Relaxed structures: Ga4AlAs2Sb3

One point defect at a time was put into Ga4AlAs2Sb3: Al-on-Ga antisite (next to 4 Sb); Ga vacancy (next to 2 As and 2 Sb); Ga-on-Sb antisite (site 2 of 3). The perfect cell has 30 atoms. Its lattice was held, and the atoms relaxed.

Ga4AlAs2Sb3 (Cm), relaxed in PBEsol:
{"group": "Cm", "cell": {"a": 13.9, "b": 4.203, "c": 10.287, "beta": 119.54}, "sites": [["Al", "2a", 0.3128, 0.5, 0.2161], ["As", "2a", 0.1955, 0, 0.5452], ["As", "2a", 0.4022, 0, 0.3543], ["Ga", "2a", 0.0042, 0, 0.0002], ["Ga", "2a", 0.0979, 0.5, 0.4133], ["Ga", "2a", 0.1999, 0, 0.7868], ["Ga", "2a", 0.3865, 0, 0.5842], ["Sb", "2a", 0.1055, 0.5, 0.1614], ["Sb", "2a", 0.3004, 0.5, 0.9494], ["Sb", "2a", 0.4951, 0.5, 0.7392]]}

A neutral Al-on-Ga antisite (next to 4 Sb) in Ga4AlAs2Sb3 (Cm), 30-atom cell, relaxed in r2SCAN:
30
Lattice="6.9704 -6.318 -0.006 6.9704 6.318 -0.006 -5.0772 0 8.9811" pbc="T T T"
Sb 9.494 -2.106 0.445
Sb 9.494 2.106 0.445
Sb 2.539 0 0.454
Ga 3.109 -2.108 1.911
Ga 10.069 0 1.906
Ga 3.109 2.108 1.911
Sb 5.718 -2.109 2.337
Sb 5.718 2.109 2.337
Sb -1.261 0 2.355
Ga 6.439 -4.212 3.735
Ga 6.438 0 3.726
Ga 6.439 4.212 3.735
As 1.938 -2.103 4.075
As 8.903 0 4.071
As 1.938 2.103 4.075
Ga 2.624 -4.209 5.261
Ga 2.629 0 5.267
Ga 2.624 4.209 5.261
As 5.052 -4.212 5.797
As 5.056 0 5.794
As 5.052 4.212 5.797
Al 5.598 -2.108 7.031
Al -1.367 0 7.038
Al 5.598 2.108 7.031
Sb 1.235 -4.205 7.519
Sb 1.241 0 7.527
Sb 1.235 4.205 7.519
Ga 1.837 -2.104 8.972
Al 8.81 0 8.968
Ga 1.837 2.104 8.972

A neutral Al-on-Ga antisite (next to 4 Sb) in Ga4AlAs2Sb3 (Cm), 30-atom cell, relaxed in PBEsol:
30
Lattice="6.9498 -6.3038 -0.007 6.9498 6.3038 -0.007 -5.0635 0 8.9549" pbc="T T T"
Al 13.843 0 -0.014
Sb 9.467 -2.101 0.444
Sb 9.467 2.101 0.444
Sb 2.533 0 0.453
Ga 3.098 -2.104 1.905
Ga 10.037 0 1.9
Ga 3.098 2.104 1.905
Sb 5.7 -2.105 2.33
Sb 5.7 2.105 2.33
Sb -1.26 0 2.351
Ga 6.421 -4.202 3.723
Ga 6.419 0 3.714
Ga 6.421 4.202 3.723
As 1.931 -2.098 4.065
As 8.875 0 4.061
As 1.931 2.098 4.065
Ga 2.617 -4.2 5.241
Ga 2.621 0 5.249
Ga 2.617 4.2 5.241
As 5.036 -4.202 5.777
As 5.041 0 5.774
As 5.036 4.202 5.777
Al 5.58 -2.102 7.01
Al -1.364 0 7.017
Al 5.58 2.102 7.01
Sb 1.234 -4.194 7.493
Sb 1.239 0 7.502
Sb 1.234 4.194 7.493
Ga 1.828 -2.1 8.945
Ga 1.828 2.1 8.945

A neutral Ga vacancy (next to 2 As and 2 Sb) in Ga4AlAs2Sb3 (Cm), 30-atom cell, relaxed in r2SCAN:
29
Lattice="6.9704 -6.318 -0.006 6.9704 6.318 -0.006 -5.0772 0 8.9811" pbc="T T T"
Ga 6.905 -2.1 0.055
Ga 6.905 2.1 0.055
Sb 2.494 0 0.425
Sb 9.531 -2.082 0.464
Sb 9.531 2.082 0.464
Ga 3.143 -2.083 1.906
Ga 3.143 2.083 1.906
Ga 10.078 0 2.01
Sb -1.23 0 2.343
Sb 5.742 -1.786 2.422
Sb 5.742 1.786 2.422
Ga 6.45 -4.091 3.725
Ga 6.45 4.091 3.725
As 8.731 0 4.044
As 1.947 -2.13 4.077
As 1.947 2.13 4.077
Ga 2.63 -4.288 5.217
Ga 2.63 4.288 5.217
Ga 2.637 0 5.275
As 5.057 0 5.644
As 5.066 -4.19 5.793
As 5.066 4.19 5.793
Al 5.566 -2.034 6.982
Al -1.355 0 7.018
Al 5.566 2.034 6.982
Sb 1.227 -4.195 7.524
Sb 1.227 4.195 7.524
Sb 1.265 0 7.55
Ga 8.766 0 8.943

A neutral Ga vacancy (next to 2 As and 2 Sb) in Ga4AlAs2Sb3 (Cm), 30-atom cell, relaxed in PBEsol:
29
Lattice="6.9498 -6.3038 -0.007 6.9498 6.3038 -0.007 -5.0635 0 8.9549" pbc="T T T"
Ga 6.878 -2.098 0.091
Ga 6.878 2.098 0.091
Sb 2.495 0 0.43
Sb 9.511 -2.078 0.456
Sb 9.511 2.078 0.456
Ga 3.166 -2.081 1.905
Ga 3.166 2.081 1.905
Ga 10.028 0 2.014
Sb -1.239 0 2.336
Sb 5.758 -1.729 2.477
Sb 5.758 1.729 2.477
Ga 6.421 -4.083 3.698
Ga 6.421 4.083 3.698
As 8.623 0 4.017
As 1.936 -2.121 4.06
As 1.936 2.121 4.06
Ga 2.602 -4.278 5.192
Ga 2.602 4.278 5.192
Ga 2.642 0 5.255
As 5.085 0 5.53
As 5.04 -4.186 5.765
As 5.04 4.186 5.765
Al 5.541 -2.019 6.939
Al 5.541 2.019 6.939
Al -1.341 0 6.999
Sb 1.219 -4.174 7.504
Sb 1.282 0 7.539
Sb 1.219 4.174 7.504
Ga 8.734 0 8.913

A neutral Ga-on-Sb antisite (site 2 of 3) in Ga4AlAs2Sb3 (Cm), 30-atom cell, relaxed in r2SCAN:
30
Lattice="6.9704 -6.318 -0.006 6.9704 6.318 -0.006 -5.0772 0 8.9811" pbc="T T T"
Ga 6.813 2.106 0.126
Sb 9.504 -2.132 0.456
Sb 2.533 0.026 0.462
Sb 9.456 2.106 0.453
Ga 3.1 -2.104 1.905
Ga 10.07 -0.002 1.899
Ga 3.258 2.106 1.934
Sb 5.719 -2.058 2.336
Sb -1.251 -0.048 2.342
Ga 5.702 2.106 2.298
Ga 6.448 -4.212 3.726
Ga 6.42 0.165 3.684
Ga 6.42 4.047 3.684
As 1.926 -2.108 4.074
As 8.896 0.002 4.068
As 1.95 2.106 4.051
Ga 2.632 -4.212 5.253
Ga 2.624 0.009 5.263
Ga 2.624 4.203 5.263
As 5.066 -4.212 5.796
As 5.057 0.008 5.784
As 5.057 4.204 5.784
Al 5.61 -2.094 7.033
Al -1.36 -0.012 7.039
Al 5.573 2.106 7.038
Sb 1.235 -4.212 7.529
Sb 1.258 0.032 7.539
Sb 1.258 4.18 7.539
Ga 1.828 -2.1 8.969
Ga 8.799 -0.006 8.963

A neutral Ga-on-Sb antisite (site 2 of 3) in Ga4AlAs2Sb3 (Cm), 30-atom cell, relaxed in PBEsol:
30
Lattice="6.9498 -6.3038 -0.007 6.9498 6.3038 -0.007 -5.0635 0 8.9549" pbc="T T T"
Ga 6.79 2.101 0.13
Sb 9.427 2.101 0.448
Sb 9.475 -2.13 0.457
Sb 2.525 0.029 0.464
Ga 3.09 -2.1 1.898
Ga 10.04 -0.001 1.891
Ga 3.248 2.101 1.934
Sb 5.702 -2.051 2.332
Sb -1.248 -0.051 2.339
Ga 5.682 2.101 2.293
Ga 6.426 -4.203 3.713
Ga 6.402 0.169 3.669
Ga 6.402 4.034 3.669
As 1.94 2.101 4.04
As 1.917 -2.102 4.063
As 8.867 0.001 4.056
Ga 2.624 -4.203 5.233
Ga 2.617 0.009 5.243
Ga 2.617 4.194 5.243
As 5.049 -4.203 5.778
As 5.043 0.006 5.761
As 5.043 4.197 5.761
Al 5.594 -2.089 7.014
Al -1.356 -0.012 7.021
Al 5.555 2.101 7.014
Sb 1.233 -4.203 7.503
Sb 1.26 0.035 7.515
Sb 1.26 4.167 7.515
Ga 1.818 -2.094 8.942
Ga 8.768 -0.007 8.935
